Relaxed structures: Rh2PdAl3

In Rh2PdAl3, one Pd atom in 4 was replaced by Ni or Au. All runs used one cell of 24 atoms, in which the atoms and the lattice relaxed.

Rh2PdAl3 (P4/mmm), relaxed in r2SCAN (VASP):
{"group": "P4/mmm", "cell": {"a": 2.944, "c": 9.393}, "sites": [["Al", "1d", 0.5, 0.5, 0.5], ["Al", "2h", 0.5, 0.5, 0.1746], ["Pd", "1a", 0, 0, 0], ["Rh", "2g", 0, 0, 0.3369]]}

Rh2PdAl3 (P4/mmm), relaxed in PBEsol (VASP):
{"group": "P4/mmm", "cell": {"a": 2.934, "c": 9.397}, "sites": [["Al", "1d", 0.5, 0.5, 0.5], ["Al", "2h", 0.5, 0.5, 0.1744], ["Pd", "1a", 0, 0, 0], ["Rh", "2g", 0, 0, 0.3369]]}

Ni substituting for Pd in Rh2PdAl3 (P4/mmm), 1 in 4, relaxed in r2SCAN (VASP):
{"group": "I4/mmm", "cell": {"a": 5.908, "c": 18.378}, "sites": [["Al", "8f", 0.25, 0.25, 0.25], ["Al", "16m", 0.244, 0.244, 0.0847], ["Ni", "2a", 0, 0, 0], ["Pd", "2b", 0, 0, 0.5], ["Pd", "4c", 0, 0.5, 0], ["Rh", "4e", 0, 0, 0.1693], ["Rh", "4e", 0, 0, 0.3351], ["Rh", "8g", 0, 0.5, 0.1673]]}

Ni substituting for Pd in Rh2PdAl3 (P4/mmm), 1 in 4, relaxed in PBEsol (VASP):
{"group": "I4/mmm", "cell": {"a": 5.893, "c": 18.366}, "sites": [["Al", "8f", 0.25, 0.25, 0.25], ["Al", "16m", 0.2443, 0.2443, 0.0847], ["Ni", "2a", 0, 0, 0], ["Pd", "2b", 0, 0, 0.5], ["Pd", "4c", 0, 0.5, 0], ["Rh", "4e", 0, 0, 0.1692], ["Rh", "4e", 0, 0, 0.335], ["Rh", "8g", 0, 0.5, 0.1673]]}

Au substituting for Pd in Rh2PdAl3 (P4/mmm), 1 in 4, relaxed in r2SCAN (VASP):
{"group": "I4/mmm", "cell": {"a": 5.88, "c": 19.048}, "sites": [["Al", "8f", 0.25, 0.25, 0.25], ["Al", "16m", 0.2472, 0.2472, 0.4108], ["Au", "2a", 0, 0, 0], ["Pd", "2b", 0, 0, 0.5], ["Pd", "4c", 0, 0.5, 0], ["Rh", "4e", 0, 0, 0.1693], ["Rh", "4e", 0, 0, 0.3302], ["Rh", "8g", 0, 0.5, 0.1691]]}

Au substituting for Pd in Rh2PdAl3 (P4/mmm), 1 in 4, relaxed in PBEsol (VASP):
{"group": "I4/mmm", "cell": {"a": 5.865, "c": 19.021}, "sites": [["Al", "8f", 0.25, 0.25, 0.25], ["Al", "16m", 0.2472, 0.2472, 0.411], ["Au", "2a", 0, 0, 0], ["Pd", "2b", 0, 0, 0.5], ["Pd", "4c", 0, 0.5, 0], ["Rh", "4e", 0, 0, 0.1691], ["Rh", "4e", 0, 0, 0.3302], ["Rh", "8g", 0, 0.5, 0.169]]}
